Relaxed structures: ZnSe

One point defect at a time was put into ZnSe: Zn vacancy; Se vacancy; Li interstitial. The perfect cell has 32 atoms. Its lattice was held, and the atoms relaxed.

A neutral Zn vacancy in ZnSe (F-43m), 32-atom cell, spin-polarized, relaxed in PBEsol (GPAW):
{"group": "I-43m", "cell": {"a": 11.261}, "sites": [["Se", "8c", 0.1168, 0.1168, 0.1168], ["Se", "24g", 0.1255, 0.1255, 0.6261], ["Zn", "6b", 0, 0, 0.5], ["Zn", "24g", 0.0045, 0.246, 0.246]]}

A neutral Se vacancy in ZnSe (F-43m), 32-atom cell, relaxed in PBEsol (GPAW):
31
Lattice="5.6305 -5.6305 5.6305 5.6305 -5.6305 -5.6305 5.6305 5.6305 5.6305" pbc="T T T"
Zn 8.63 -5.822 -2.629
Se 9.859 -4.18 -1.398
Zn 8.492 -2.75 0.066
Se 9.842 -7.034 1.339
Se 4.208 -1.401 1.339
Se 10.001 -1.241 1.312
Se 7.025 -4.218 1.393
Se 12.656 -4.217 1.435
Se 7.025 1.413 1.435
Zn 8.446 -5.638 2.811
Zn 5.605 -2.797 2.81
Zn 11.164 -2.787 2.78
Zn 8.456 -0.078 2.781
Zn 11.057 -8.249 2.993
Se 6.989 -6.963 4.238
Se 12.692 -7.015 4.231
Se 4.278 -4.253 4.237
Se 9.771 -4.181 4.238
Se 7.061 -1.471 4.237
Se 12.618 -1.421 4.232
Se 9.823 1.377 4.231
Zn 11.243 -5.55 5.59
Zn 14.067 -2.885 5.591
Zn 5.693 0.001 5.591
Zn 8.357 2.825 5.59
Zn 11.188 -0.054 5.696
Zn 6.118 -5.122 5.807
Zn 7.929 -3.311 5.807
Se 9.679 -1.563 6.943
Zn 11.225 -2.726 8.411
Zn 8.517 -0.018 8.411

A neutral Li interstitial in ZnSe (F-43m), 32-atom cell, relaxed in PBEsol (GPAW):
{"group": "I-43m", "cell": {"a": 11.261}, "sites": [["Li", "2a", 0, 0, 0], ["Se", "8c", 0.1267, 0.1267, 0.8733], ["Se", "24g", 0.1236, 0.3745, 0.6255], ["Zn", "8c", 0.2463, 0.2463, 0.2463], ["Zn", "12d", 0, 0.25, 0.5], ["Zn", "12e", 0, 0, 0.2557]]}
